Cubic Gd3FeIn from first principles

This crystal was modelled from La3FeIn (Pm-3m) by replacing La by Gd.

The geometry is from PBEsol (VASP, 500 eV cutoff) under symmetry constraints. Values from the machine-learned potential PET-OMat-S follow a separate relaxation.

Computing times, on virtual CPUs of a shared Intel Xeon server
Method | k-points | One run
PBEsol (VASP) | 7×7×7 | not given
r2SCAN (our DFT code) | 7×7×7 | 3 min on 1 CPU
PET-OMat-S | n/a | under 1 s on 1 CPU
PBEsol+DMFT (w2dynamics) | 10×10×10 | not given
One run is the wall time to compute the 5-atom cell from scratch, at fixed geometry with those k-points, plus any analysis of its bands, orbitals and charges, which differs between methods. DMFT's k-points and times are for primitive cells, which can have fewer atoms, and one run covers its bands and all the iterations of its loop.

A machine-learned potential finds that this structure, once disturbed, distorts and gains at least 19 meV per atom. PBEsol: Without U the 4f levels lie too near the Fermi level. The density of states is a broadened average over interpolated bands, and can be 20% or more from the value at the Fermi level itself. The spins were started parallel, and another order may lie lower.

data_Gd3FeIn
_symmetry_space_group_name_H-M 'Pm-3m'
_symmetry_Int_Tables_number 221
_cell_length_a 5.048
_cell_length_b 5.048
_cell_length_c 5.048
_cell_angle_alpha 90
_cell_angle_beta 90
_cell_angle_gamma 90
loop_
_atom_site_label
_atom_site_fract_x
_atom_site_fract_y
_atom_site_fract_z
Fe1 0.5 0.5 0.5
In1 0 0 0
Gd1 0 0.5 0.5

At 0 K, PET-OMat-S finds it unstable, with imaginary vibration in a supercell of 40 atoms (down to 95i cm⁻¹).

Formation energy (eV/atom): PBEsol gives −0.144, PET-OMat-S gives −0.068
Spin moment per atom (μB): PBEsol gives 4.21
Volume per atom (Å³): PBEsol gives 25.72, PET-OMat-S gives 27.63
Bulk modulus (GPa): PET-OMat-S gives 37
Density of states at E_F (states/eV per atom): PBEsol gives 0.86

It has no band gap in PBEsol. r2SCAN-L in the program VASP has no result, as it failed a test of convergence. The hybrid HSE06 in our DFT code has no result, as its electronic state failed the program's own checks. Dynamical mean-field theory (PBEsol+DMFT in w2dynamics; U = 6.6 eV and J = 0.82 eV on Fe d; no 4f states) describes the paramagnet at 600 K. Such results depend on U and J. The paramagnet is a Fermi liquid. It has a mass enhancement of 1.1 and no large unscreened d moment.